Relaxed structures: Y2AuZn

Superlattices of Y2AuZn and Y2CdZn were built with (100) interfaces. Each has n planes of Au and then n of Cd, and n was varied. Indices refer to the conventional cell of the ordered crystal (Pmma). On the cubic axes of the simpler crystal in which Zn and Au aren't told apart, (100) is of the type {110}. Each stands free: its atoms and lattice relaxed, so the two kinds of layer share one in-plane lattice. The two pure crystals are given unstrained, in the same structure.

Y2AuZn (Pmma), relaxed in PBEsol (VASP):
{"group": "Pmma", "cell": {"a": 4.98, "b": 3.552, "c": 9.977}, "sites": [["Au", "2f", 0.25, 0.5, 0.6321], ["Y", "2e", 0.25, 0, 0.3758], ["Y", "2e", 0.25, 0, 0.8754], ["Zn", "2f", 0.25, 0.5, 0.1186]]}

Y4CdAuZn2 (Pmm2), 1 + 1 superlattice, relaxed in PBEsol (VASP):
{"group": "Pmm2", "cell": {"a": 3.578, "b": 5.046, "c": 10.06}, "sites": [["Au", "1d", 0.5, 0.5, 0.3738], ["Cd", "1c", 0.5, 0, 0.6327], ["Y", "1a", 0, 0, 0.3668], ["Y", "1a", 0, 0, 0.8859], ["Y", "1b", 0, 0.5, 0.1251], ["Y", "1b", 0, 0.5, 0.6222], ["Zn", "1c", 0.5, 0, 0.1203], ["Zn", "1d", 0.5, 0.5, 0.8733]]}

Y4CdAuZn2 (P2/m), 2 + 2 superlattice, relaxed in PBEsol (VASP):
{"group": "P2/m", "cell": {"a": 10.081, "b": 3.575, "c": 10.091, "beta": 90.38}, "sites": [["Au", "2n", 0.373, 0.5, 0.8773], ["Cd", "2n", 0.3768, 0.5, 0.3832], ["Y", "2m", 0.1196, 0, 0.3724], ["Y", "2m", 0.1222, 0, 0.8764], ["Y", "2m", 0.3643, 0, 0.6381], ["Y", "2m", 0.3739, 0, 0.1188], ["Zn", "2n", 0.1183, 0.5, 0.618], ["Zn", "2n", 0.1209, 0.5, 0.1263]]}

Y2CdZn (Pmma), relaxed in PBEsol (VASP):
{"group": "Pmma", "cell": {"a": 5.117, "b": 3.587, "c": 10.221}, "sites": [["Cd", "2f", 0.25, 0.5, 0.618], ["Y", "2e", 0.25, 0, 0.36], ["Y", "2e", 0.25, 0, 0.8822], ["Zn", "2f", 0.25, 0.5, 0.1197]]}
